Relaxed structures: Sc2AlInN4

In Sc2AlInN4, every In atom was replaced by Ga or Y. Each began in the structure of Sc2AlInN4, and the atoms and the lattice relaxed within its symmetry.

Sc2YAlN4 (Cm), held on the lattice of Sc2AlInN4, relaxed in PBEsol:
{"group": "Cm", "cell": {"a": 10.391, "b": 3.131, "c": 5.396, "beta": 99.47}, "sites": [["Al", "2a", 0.1207, 0, 0.3656], ["N", "2a", 0.0032, 0, 0.0189], ["N", "2a", 0.0148, 0.5, 0.4853], ["N", "2a", 0.2415, 0.5, 0.2474], ["N", "2a", 0.2447, 0, 0.7578], ["Sc", "2a", 0.1257, 0.5, 0.8808], ["Sc", "2a", 0.3724, 0, 0.1237], ["Y", "2a", 0.3771, 0.5, 0.6206]]}
